Relaxed structures: GaB4NP4

In GaB4NP4, every Ga atom was replaced by Al or In. Each began in the structure of GaB4NP4, and the atoms and the lattice relaxed within its symmetry.

GaB4NP4 (R3m), unstable to distortion according to a learned potential, relaxed in PBEsol (VASP):
{"group": "R3m", "cell": {"a": 3.135, "c": 41.021}, "sites": [["B", "3a", 0, 0, 0.1927], ["B", "3a", 0, 0, 0.4106], ["B", "3a", 0, 0, 0.5895], ["B", "3a", 0, 0, 0.8089], ["Ga", "3a", 0, 0, 0.0044], ["N", "3a", 0, 0, 0.8473], ["P", "3a", 0, 0, 0.0612], ["P", "3a", 0, 0, 0.2401], ["P", "3a", 0, 0, 0.4582], ["P", "3a", 0, 0, 0.6372]]}

GaB4NP4 (R3m), unstable to distortion according to a learned potential, relaxed in SCAN+rVV10 (VASP):
{"group": "R3m", "cell": {"a": 3.195, "c": 40.191}, "sites": [["B", "3a", 0, 0, 0.1933], ["B", "3a", 0, 0, 0.4092], ["B", "3a", 0, 0, 0.5907], ["B", "3a", 0, 0, 0.8085], ["Ga", "3a", 0, 0, 0.0024], ["N", "3a", 0, 0, 0.8475], ["P", "3a", 0, 0, 0.0599], ["P", "3a", 0, 0, 0.2413], ["P", "3a", 0, 0, 0.4579], ["P", "3a", 0, 0, 0.6392]]}

GaB4NP4 (R3m), unstable to distortion according to a learned potential, relaxed in HISS (our DFT code):
{"group": "R3m", "cell": {"a": 3.202, "c": 39.914}, "sites": [["B", "3a", 0, 0, 0.1935], ["B", "3a", 0, 0, 0.4089], ["B", "3a", 0, 0, 0.5909], ["B", "3a", 0, 0, 0.8086], ["Ga", "3a", 0, 0, 0.0016], ["N", "3a", 0, 0, 0.8477], ["P", "3a", 0, 0, 0.0595], ["P", "3a", 0, 0, 0.2418], ["P", "3a", 0, 0, 0.4579], ["P", "3a", 0, 0, 0.6396]]}

GaB4NP4 (R3m), unstable to distortion according to a learned potential, relaxed in HSE06 (our DFT code):
{"group": "R3m", "cell": {"a": 3.199, "c": 40.257}, "sites": [["B", "3a", 0, 0, 0.1912], ["B", "3a", 0, 0, 0.4095], ["B", "3a", 0, 0, 0.5906], ["B", "3a", 0, 0, 0.8068], ["Ga", "3a", 0, 0, 0.9978], ["N", "3a", 0, 0, 0.1524], ["P", "3a", 0, 0, 0.361], ["P", "3a", 0, 0, 0.5419], ["P", "3a", 0, 0, 0.7587], ["P", "3a", 0, 0, 0.94]]}

AlB4NP4 (R3m), unstable to distortion according to a learned potential, relaxed in r2SCAN (our DFT code):
{"group": "R3m", "cell": {"a": 3.197, "c": 40.636}, "sites": [["Al", "3a", 0, 0, 0.002], ["B", "3a", 0, 0, 0.1934], ["B", "3a", 0, 0, 0.41], ["B", "3a", 0, 0, 0.5901], ["B", "3a", 0, 0, 0.8089], ["N", "3a", 0, 0, 0.8476], ["P", "3a", 0, 0, 0.0604], ["P", "3a", 0, 0, 0.2411], ["P", "3a", 0, 0, 0.4583], ["P", "3a", 0, 0, 0.6384]]}

AlB4NP4 (R3m), unstable to distortion according to a learned potential, relaxed in PBEsol (VASP):
{"group": "R3m", "cell": {"a": 3.12, "c": 41.326}, "sites": [["Al", "3a", 0, 0, 0.0042], ["B", "3a", 0, 0, 0.1926], ["B", "3a", 0, 0, 0.4113], ["B", "3a", 0, 0, 0.5889], ["B", "3a", 0, 0, 0.8093], ["N", "3a", 0, 0, 0.8474], ["P", "3a", 0, 0, 0.0616], ["P", "3a", 0, 0, 0.2398], ["P", "3a", 0, 0, 0.4585], ["P", "3a", 0, 0, 0.6363]]}

AlB4NP4 (R3m), unstable to distortion according to a learned potential, relaxed in SCAN+rVV10 (VASP):
{"group": "R3m", "cell": {"a": 3.183, "c": 40.512}, "sites": [["Al", "3a", 0, 0, 0.0021], ["B", "3a", 0, 0, 0.1934], ["B", "3a", 0, 0, 0.4101], ["B", "3a", 0, 0, 0.5901], ["B", "3a", 0, 0, 0.8087], ["N", "3a", 0, 0, 0.8475], ["P", "3a", 0, 0, 0.0604], ["P", "3a", 0, 0, 0.241], ["P", "3a", 0, 0, 0.4582], ["P", "3a", 0, 0, 0.6385]]}

AlB4NP4 (R3m), unstable to distortion according to a learned potential, relaxed in HISS (our DFT code):
{"group": "R3m", "cell": {"a": 3.19, "c": 40.217}, "sites": [["Al", "3a", 0, 0, 0.0013], ["B", "3a", 0, 0, 0.1934], ["B", "3a", 0, 0, 0.4097], ["B", "3a", 0, 0, 0.5903], ["B", "3a", 0, 0, 0.8089], ["N", "3a", 0, 0, 0.8477], ["P", "3a", 0, 0, 0.0602], ["P", "3a", 0, 0, 0.2414], ["P", "3a", 0, 0, 0.4582], ["P", "3a", 0, 0, 0.6388]]}

AlB4NP4 (R3m), unstable to distortion according to a learned potential, relaxed in HSE06 (our DFT code):
{"group": "R3m", "cell": {"a": 3.179, "c": 40.592}, "sites": [["Al", "3a", 0, 0, 0.0021], ["B", "3a", 0, 0, 0.1932], ["B", "3a", 0, 0, 0.4101], ["B", "3a", 0, 0, 0.59], ["B", "3a", 0, 0, 0.809], ["N", "3a", 0, 0, 0.8476], ["P", "3a", 0, 0, 0.0605], ["P", "3a", 0, 0, 0.241], ["P", "3a", 0, 0, 0.4584], ["P", "3a", 0, 0, 0.6381]]}

InB4NP4 (R3m), unstable to distortion according to a learned potential, relaxed in PBEsol (VASP):
{"group": "R3m", "cell": {"a": 3.027, "c": 47.023}, "sites": [["B", "3a", 0, 0, 0.1895], ["B", "3a", 0, 0, 0.4213], ["B", "3a", 0, 0, 0.5793], ["B", "3a", 0, 0, 0.8123], ["In", "3a", 0, 0, 0.0158], ["N", "3a", 0, 0, 0.8455], ["P", "3a", 0, 0, 0.0726], ["P", "3a", 0, 0, 0.231], ["P", "3a", 0, 0, 0.4624], ["P", "3a", 0, 0, 0.6204]]}

InB4NP4 (R3m), unstable to distortion according to a learned potential, relaxed in HISS (our DFT code):
{"group": "R3m", "cell": {"a": 3.023, "c": 47.3}, "sites": [["B", "3a", 0, 0, 0.1879], ["B", "3a", 0, 0, 0.422], ["B", "3a", 0, 0, 0.578], ["B", "3a", 0, 0, 0.8111], ["In", "3a", 0, 0, 0.9816], ["N", "3a", 0, 0, 0.1549], ["P", "3a", 0, 0, 0.3812], ["P", "3a", 0, 0, 0.5371], ["P", "3a", 0, 0, 0.77], ["P", "3a", 0, 0, 0.9261]]}

InB4NP4 (R3m), unstable to distortion according to a learned potential, relaxed in HSE06 (our DFT code):
{"group": "R3m", "cell": {"a": 3.032, "c": 47.346}, "sites": [["B", "3a", 0, 0, 0.1877], ["B", "3a", 0, 0, 0.4215], ["B", "3a", 0, 0, 0.5782], ["B", "3a", 0, 0, 0.8108], ["In", "3a", 0, 0, 0.9828], ["N", "3a", 0, 0, 0.1548], ["P", "3a", 0, 0, 0.3807], ["P", "3a", 0, 0, 0.5373], ["P", "3a", 0, 0, 0.7696], ["P", "3a", 0, 0, 0.9266]]}

InB4NP4 (R3m), held on the lattice of GaB4NP4, relaxed in r2SCAN (our DFT code):
{"group": "R3m", "cell": {"a": 3.21, "c": 40.305}, "sites": [["B", "3a", 0, 0, 0.192], ["B", "3a", 0, 0, 0.4128], ["B", "3a", 0, 0, 0.586], ["B", "3a", 0, 0, 0.8095], ["In", "3a", 0, 0, 0.0053], ["N", "3a", 0, 0, 0.8475], ["P", "3a", 0, 0, 0.0653], ["P", "3a", 0, 0, 0.2384], ["P", "3a", 0, 0, 0.46], ["P", "3a", 0, 0, 0.6331]]}

InB4NP4 (R3m), held on the lattice of GaB4NP4, relaxed in PBEsol (VASP):
{"group": "R3m", "cell": {"a": 3.135, "c": 41.02}, "sites": [["B", "3a", 0, 0, 0.1911], ["B", "3a", 0, 0, 0.4146], ["B", "3a", 0, 0, 0.5838], ["B", "3a", 0, 0, 0.8098], ["In", "3a", 0, 0, 0.0085], ["N", "3a", 0, 0, 0.8472], ["P", "3a", 0, 0, 0.0678], ["P", "3a", 0, 0, 0.2367], ["P", "3a", 0, 0, 0.4605], ["P", "3a", 0, 0, 0.63]]}

InB4NP4 (R3m), held on the lattice of GaB4NP4, relaxed in SCAN+rVV10 (VASP):
{"group": "R3m", "cell": {"a": 3.195, "c": 40.184}, "sites": [["B", "3a", 0, 0, 0.1907], ["B", "3a", 0, 0, 0.414], ["B", "3a", 0, 0, 0.5872], ["B", "3a", 0, 0, 0.8078], ["In", "3a", 0, 0, 0.9945], ["N", "3a", 0, 0, 0.1525], ["P", "3a", 0, 0, 0.3669], ["P", "3a", 0, 0, 0.5401], ["P", "3a", 0, 0, 0.7615], ["P", "3a", 0, 0, 0.9346]]}

InB4NP4 (R3m), held on the lattice of GaB4NP4, relaxed in HISS (our DFT code):
{"group": "R3m", "cell": {"a": 3.202, "c": 39.917}, "sites": [["B", "3a", 0, 0, 0.1906], ["B", "3a", 0, 0, 0.4133], ["B", "3a", 0, 0, 0.5877], ["B", "3a", 0, 0, 0.8077], ["In", "3a", 0, 0, 0.9957], ["N", "3a", 0, 0, 0.1523], ["P", "3a", 0, 0, 0.366], ["P", "3a", 0, 0, 0.5402], ["P", "3a", 0, 0, 0.7609], ["P", "3a", 0, 0, 0.9356]]}

InB4NP4 (R3m), held on the lattice of GaB4NP4, relaxed in HSE06 (our DFT code):
{"group": "R3m", "cell": {"a": 3.2, "c": 40.256}, "sites": [["B", "3a", 0, 0, 0.1905], ["B", "3a", 0, 0, 0.4141], ["B", "3a", 0, 0, 0.5871], ["B", "3a", 0, 0, 0.8081], ["In", "3a", 0, 0, 0.9946], ["N", "3a", 0, 0, 0.1525], ["P", "3a", 0, 0, 0.367], ["P", "3a", 0, 0, 0.54], ["P", "3a", 0, 0, 0.7616], ["P", "3a", 0, 0, 0.9347]]}
